Monoclinic Sc6P3Sb2Bi from first principles

This crystal was derived from Sc6As3Sb2Bi (C2/m) by replacing As by P.

How was it computed?
VASP relaxed the cell in r2SCAN, with PBE PAW potentials (P, Sc_sv, Sb, Bi_d), a 450 eV cutoff, Gaussian smearing of 0.1 eV. That geometry also served for all-electron LDA (VWN) (FLEUR). A copy was also relaxed with PBEsol (VASP) and the machine-learned potential PET-MAD-S 1.6.

Computing times, on virtual CPUs of a shared AMD EPYC server
Method | k-points | One run
r2SCAN (VASP) | 8×4×8 | not given
PBEsol (VASP) | 8×4×8 | not given
LDA (VWN) (FLEUR) | 8×4×8 | 14 min on 8 CPUs
SCAN (VASP) | 8×4×8 | not given
rMS-RPBEl (VASP) | 8×4×8 | not given
PET-MAD-S 1.6 | n/a | under 1 s on 1 CPU
One run is the wall time to compute the 12-atom cell from scratch, at fixed geometry with those k-points, plus any analysis of its bands, orbitals and charges, which differs between methods.

The formation energy's elemental references include orthorhombic P. The density of states is a broadened average over interpolated bands, and can be 20% or more from the value at the Fermi level itself.

Where are the atoms?
The crystal is monoclinic (C2/m). Its primitive cell in fractional coordinates:
a, b, c = 3.925, 8.047, 8.956 Å; α, β, γ = 105.02°, 102.66°, 90°
Sc 0.1609 0.599 0.3218
Sc 0.8391 0.401 0.6782
Sc 0.1751 0.0675 0.3502
Sc 0.8249 0.9325 0.6498
Sc 0.4929 0.2714 0.9858
Sc 0.5071 0.7286 0.0142
P 0 0.5 0
P 0.3334 0.1675 0.6668
P 0.6666 0.8325 0.3332
Sb 0.3339 0.6678 0.6678
Sb 0.6661 0.3322 0.3322
Bi 0 0 0

What does the calculation predict?
Method | Formation energy (eV/atom) | Volume per atom (Å³) | Bulk modulus (GPa) | Density of states within 0.4 eV of E_F (states/eV per atom)
r2SCAN | −1.329 | 22.17 | n/a | 0.24
PBEsol | −1.196 | 21.30 | n/a | 0.36
PET-MAD-S 1.6 | −1.341 | 22.14 | 79 | n/a
LDA (VWN) | n/a | n/a | n/a | 0.32

It has no band gap in r2SCAN, and the states at the Fermi level are mainly Sc d.

What is known of its stability?
At 0 K, PET-MAD-S 1.6 finds no imaginary vibration in a supercell of 24 atoms.